Relaxed structures: ZnTeMoO6

Sheets with different numbers of (001) layers were taken from layered ZnTeMoO6, stacked as in the bulk. Each sheet stands free in vacuum, and its atoms and in-plane lattice relaxed.

ZnTeMoO6 (P21212), relaxed in HSE06+D3 (VASP):
{"group": "P2_12_12", "cell": {"a": 5.025, "b": 5.237, "c": 8.999}, "sites": [["Mo", "2b", 0, 0.5, 0.6931], ["O", "4c", 0.1565, 0.2895, 0.58], ["O", "4c", 0.219, 0.6742, 0.1056], ["O", "4c", 0.2406, 0.182, 0.2065], ["Te", "2b", 0, 0.5, 0.243], ["Zn", "2a", 0, 0, 0.0233]]}

ZnTeMoO6 (P21212), relaxed in rVV10 (our DFT code):
{"group": "P2_12_12", "cell": {"a": 5.092, "b": 5.334, "c": 8.935}, "sites": [["Mo", "2b", 0, 0.5, 0.6858], ["O", "4c", 0.1562, 0.2864, 0.5695], ["O", "4c", 0.2227, 0.6766, 0.1072], ["O", "4c", 0.2411, 0.177, 0.2094], ["Te", "2b", 0, 0.5, 0.2491], ["Zn", "2a", 0, 0, 0.0223]]}

ZnTeMoO6 (P21212), relaxed in r2SCAN+rVV10 (our DFT code):
{"group": "P2_12_12", "cell": {"a": 5.019, "b": 5.241, "c": 8.812}, "sites": [["Mo", "2b", 0, 0.5, 0.6892], ["O", "4c", 0.1524, 0.2845, 0.5721], ["O", "4c", 0.2237, 0.6745, 0.1072], ["O", "4c", 0.2367, 0.1772, 0.2068], ["Te", "2b", 0, 0.5, 0.2478], ["Zn", "2a", 0, 0, 0.0237]]}

A sheet of ZnTeMoO6 (P21212), 1 layer, relaxed in HSE06+D3 (VASP):
18
Lattice="4.9975 0 0 0 5.2532 0 0 0 20.6944" pbc="T T F"
O 0.789 1.523 6.546
O 4.208 3.73 6.546
Mo 0 2.627 7.557
Te 2.499 0 8.162
O 3.692 1.674 8.467
O 1.305 3.58 8.467
O 1.401 0.909 9.401
O 3.596 4.344 9.401
Zn 2.499 2.627 10.124
Zn 0 0 10.57
O 3.9 1.718 11.294
O 1.097 3.536 11.294
O 1.194 0.953 12.227
O 3.804 4.3 12.227
Te 0 2.627 12.532
Mo 2.499 0 13.137
O 3.288 1.103 14.149
O 1.71 4.15 14.149

A sheet of ZnTeMoO6 (P21212), 1 layer, relaxed in rVV10 (our DFT code):
18
Lattice="5.0479 0 0 0 5.3591 0 0 0 20.6944" pbc="T T F"
O 0.795 1.533 6.488
O 4.253 3.826 6.488
Mo 0 2.68 7.511
Te 2.524 0 8.127
O 3.719 1.737 8.446
O 1.328 3.622 8.446
O 1.393 0.936 9.396
O 3.655 4.423 9.396
Zn 2.524 2.68 10.125
Zn 0 0 10.57
O 3.916 1.743 11.298
O 1.131 3.616 11.298
O 1.195 0.942 12.249
O 3.852 4.417 12.249
Te 0 2.68 12.567
Mo 2.524 0 13.183
O 3.319 1.147 14.206
O 1.729 4.212 14.206

A sheet of ZnTeMoO6 (P21212), 1 layer, relaxed in r2SCAN+D3(BJ) (our DFT code):
18
Lattice="4.9858 0 0 0 5.2724 0 0 0 20.6944" pbc="T T F"
O 0.764 1.507 6.565
O 4.222 3.765 6.565
Mo 0 2.636 7.587
Te 2.493 0 8.17
O 3.656 1.705 8.501
O 1.33 3.567 8.501
O 1.372 0.909 9.407
O 3.614 4.363 9.407
Zn 2.493 2.636 10.118
Zn 0 0 10.577
O 3.865 1.727 11.287
O 1.121 3.545 11.287
O 1.163 0.931 12.193
O 3.823 4.341 12.193
Te 0 2.636 12.525
Mo 2.493 0 13.107
O 3.257 1.129 14.129
O 1.729 4.143 14.129

A sheet of ZnTeMoO6 (P21212), 1 layer, relaxed in r2SCAN+rVV10 (our DFT code):
18
Lattice="4.9852 0 0 0 5.2662 0 0 0 20.6944" pbc="T T F"
O 0.764 1.503 6.574
O 4.221 3.763 6.574
Mo 0 2.633 7.596
Te 2.493 0 8.168
O 3.655 1.702 8.508
O 1.331 3.564 8.508
O 1.37 0.911 9.406
O 3.615 4.356 9.406
Zn 2.493 2.633 10.122
Zn 0 0 10.572
O 3.863 1.723 11.289
O 1.122 3.544 11.289
O 1.162 0.931 12.187
O 3.823 4.335 12.187
Te 0 2.633 12.527
Mo 2.493 0 13.098
O 3.257 1.13 14.12
O 1.729 4.136 14.12

A sheet of ZnTeMoO6 (P21212), 2 layers, relaxed in HSE06+D3 (VASP):
36
Lattice="5.0096 0 0 0 5.2456 0 0 0 29.6303" pbc="T T F"
O 0.789 1.52 6.505
O 4.22 3.725 6.505
Mo 0 2.623 7.517
Te 2.505 0 8.115
O 3.703 1.669 8.425
O 1.307 3.576 8.425
O 1.406 0.91 9.353
O 3.604 4.336 9.353
Zn 2.505 2.623 10.083
Zn 0 0 10.518
O 3.91 1.713 11.25
O 1.1 3.533 11.25
O 1.202 0.951 12.165
O 3.807 4.294 12.165
Te 0 2.623 12.488
Mo 2.505 0 13.071
O 3.29 1.104 14.088
O 1.719 4.141 14.088
O 0.785 1.519 15.542
O 4.224 3.727 15.542
Mo 0 2.623 16.559
Te 2.505 0 17.142
O 3.707 1.672 17.465
O 1.302 3.574 17.465
O 1.405 0.91 18.38
O 3.605 4.336 18.38
Zn 2.505 2.623 19.113
Zn 0 0 19.548
O 3.911 1.713 20.278
O 1.099 3.532 20.278
O 1.198 0.953 21.206
O 3.812 4.292 21.206
Te 0 2.623 21.515
Mo 2.505 0 22.113
O 3.294 1.102 23.126
O 1.715 4.143 23.126

A sheet of ZnTeMoO6 (P21212), 2 layers, relaxed in rVV10 (our DFT code):
36
Lattice="5.0713 0 0 0 5.3466 0 0 0 29.6303" pbc="T T F"
O 0.796 1.529 6.491
O 4.276 3.818 6.491
Mo 0 2.673 7.516
Te 2.536 0 8.121
O 3.741 1.728 8.447
O 1.33 3.618 8.447
O 1.403 0.939 9.389
O 3.668 4.408 9.389
Zn 2.536 2.673 10.131
Zn 0 0 10.551
O 3.938 1.733 11.298
O 1.133 3.613 11.298
O 1.219 0.942 12.219
O 3.853 4.404 12.219
Te 0 2.673 12.567
Mo 2.536 0 13.157
O 3.331 1.141 14.194
O 1.74 4.206 14.194
O 0.796 1.532 15.436
O 4.275 3.814 15.436
Mo 0 2.673 16.473
Te 2.536 0 17.063
O 3.754 1.731 17.412
O 1.317 3.616 17.412
O 1.403 0.94 18.333
O 3.669 4.407 18.333
Zn 2.536 2.673 19.079
Zn 0 0 19.5
O 3.939 1.735 20.241
O 1.133 3.612 20.241
O 1.205 0.945 21.183
O 3.866 4.402 21.183
Te 0 2.673 21.509
Mo 2.536 0 22.115
O 3.331 1.145 23.139
O 1.74 4.202 23.139

A sheet of ZnTeMoO6 (P21212), 2 layers, relaxed in r2SCAN+D3(BJ) (our DFT code):
36
Lattice="5.0029 0 0 0 5.2588 0 0 0 29.6303" pbc="T T F"
O 0.764 1.501 6.614
O 4.239 3.758 6.614
Mo 0 2.629 7.637
Te 2.501 0 8.213
O 3.671 1.698 8.548
O 1.332 3.561 8.548
O 1.379 0.91 9.449
O 3.623 4.348 9.449
Zn 2.501 2.629 10.169
Zn 0 0 10.611
O 3.882 1.718 11.332
O 1.121 3.541 11.332
O 1.182 0.929 12.221
O 3.821 4.33 12.221
Te 0 2.629 12.571
Mo 2.501 0 13.139
O 3.268 1.128 14.168
O 1.735 4.131 14.168
O 0.766 1.501 15.462
O 4.237 3.758 15.462
Mo 0 2.629 16.491
Te 2.501 0 17.06
O 3.683 1.7 17.409
O 1.32 3.559 17.409
O 1.381 0.912 18.298
O 3.622 4.347 18.298
Zn 2.501 2.629 19.019
Zn 0 0 19.461
O 3.881 1.719 20.181
O 1.122 3.54 20.181
O 1.17 0.931 21.082
O 3.833 4.328 21.082
Te 0 2.629 21.418
Mo 2.501 0 21.993
O 3.265 1.128 23.016
O 1.738 4.131 23.016

A sheet of ZnTeMoO6 (P21212), 2 layers, relaxed in r2SCAN+rVV10 (our DFT code):
36
Lattice="5.002 0 0 0 5.2539 0 0 0 29.6303" pbc="T T F"
O 0.762 1.497 6.634
O 4.24 3.757 6.634
Mo 0 2.627 7.657
Te 2.501 0 8.223
O 3.669 1.696 8.567
O 1.333 3.558 8.567
O 1.377 0.911 9.459
O 3.625 4.342 9.459
Zn 2.501 2.627 10.184
Zn 0 0 10.619
O 3.88 1.714 11.346
O 1.122 3.54 11.346
O 1.181 0.928 12.229
O 3.821 4.326 12.229
Te 0 2.627 12.585
Mo 2.501 0 13.147
O 3.267 1.13 14.177
O 1.735 4.124 14.177
O 0.766 1.497 15.453
O 4.236 3.757 15.453
Mo 0 2.627 16.484
Te 2.501 0 17.045
O 3.682 1.699 17.402
O 1.32 3.555 17.402
O 1.379 0.913 18.285
O 3.623 4.341 18.285
Zn 2.501 2.627 19.011
Zn 0 0 19.446
O 3.878 1.716 20.171
O 1.124 3.538 20.171
O 1.168 0.931 21.064
O 3.834 4.323 21.064
Te 0 2.627 21.408
Mo 2.501 0 21.973
O 3.263 1.13 22.996
O 1.739 4.124 22.996
